Relaxed structures: Y2Hf2O7

In Y2Hf2O7, one Hf atom in 8 was replaced by In or Bi. All runs used one cell of 44 atoms, in which the atoms and the lattice relaxed.

Y2Hf2O7 (Fd-3m), relaxed in PBE (VASP):
{"group": "Fd-3m", "origin": 2, "cell": {"a": 10.502}, "sites": [["Hf", "16c", 0, 0, 0], ["O", "8b", 0.125, 0.125, 0.625], ["O", "48f", 0.0878, 0.375, 0.375], ["Y", "16d", 0, 0, 0.5]]}

In substituting for Hf in Y2Hf2O7 (Fd-3m), 1 in 8, spin-polarized, relaxed in PBE (VASP):
{"group": "P2/m", "cell": {"a": 7.423, "b": 7.455, "c": 10.514, "beta": 90.5}, "sites": [["Hf", "1a", 0, 0, 0], ["Hf", "1f", 0, 0.5, 0.5], ["Hf", "1h", 0.5, 0.5, 0.5], ["Hf", "4o", 0.2524, 0.2498, 0.7507], ["In", "1d", 0.5, 0, 0], ["O", "2m", 0.2444, 0, 0.0984], ["O", "2m", 0.2486, 0, 0.3775], ["O", "2m", 0.254, 0, 0.6657], ["O", "2n", 0.2454, 0.5, 0.1259], ["O", "2n", 0.249, 0.5, 0.413], ["O", "2n", 0.2494, 0.5, 0.8374], ["O", "4o", 0.0416, 0.2874, 0.6243], ["O", "4o", 0.0452, 0.2113, 0.8769], ["O", "4o", 0.4642, 0.287, 0.6243], ["O", "4o", 0.4746, 0.2247, 0.8721], ["Y", "1b", 0, 0.5, 0], ["Y", "1c", 0, 0, 0.5], ["Y", "1e", 0.5, 0.5, 0], ["Y", "1g", 0.5, 0, 0.5], ["Y", "4o", 0.2525, 0.2494, 0.2494]]}

Bi substituting for Hf in Y2Hf2O7 (Fd-3m), 1 in 8, spin-polarized, relaxed in PBE (VASP):
44
Lattice="-5.272 0.001 5.2716 -5.305 -0.007 -5.3047 -0.006 -10.5918 -0.008" pbc="T T T"
O -5.244 -10.543 -5.237
Hf -3.978 -3.905 -3.97
Y -3.963 -9.194 -3.932
Y -6.537 -1.316 -3.924
O -5.562 -5.063 -3.424
O -2.744 -5.047 -2.723
O -7.911 -10.071 -2.631
O -2.591 -7.966 -2.575
O -5.558 -7.893 -2.644
O -4.861 -2.586 -2.64
O -2.64 -0.31 -2.64
O -7.72 -6.128 -2.431
O -5.308 -10.541 -2.206
Y -6.844 -4.232 -1.528
Y -1.307 -9.337 -1.298
Hf -6.605 -9.181 -1.325
Bi -1.276 -4.065 -1.266
Hf -3.956 -1.27 -1.348
Y -3.905 -6.736 -1.181
Y -9.157 -1.285 -1.244
O -2.713 -2.68 -0.446
O -7.932 -7.905 -0.271
O -8.7 -5.084 -0.267
O -5.443 -5.292 -0.153
O -7.492 -10.561 -0.045
O -5.264 -8.347 0.024
O -0.029 -7.617 -0.011
O -10.538 -2.747 -0.006
O -2.965 -0.04 0.041
O -2.568 -5.388 0.149
O -5.209 -2.042 0.062
O -2.65 -8.004 0.377
O -7.901 -2.608 0.388
Y -4.171 -3.782 1.113
Hf -3.947 -9.346 1.332
Hf -1.316 -6.679 1.297
Hf -6.622 -1.279 1.318
Y -6.47 -6.741 1.381
O -5.233 -0.055 2.306
O -5.759 -2.71 2.537
O -4.911 -8.016 2.639
O -2.696 -2.658 2.586
O -5.138 -5.398 2.728
Hf -3.989 -6.694 3.972
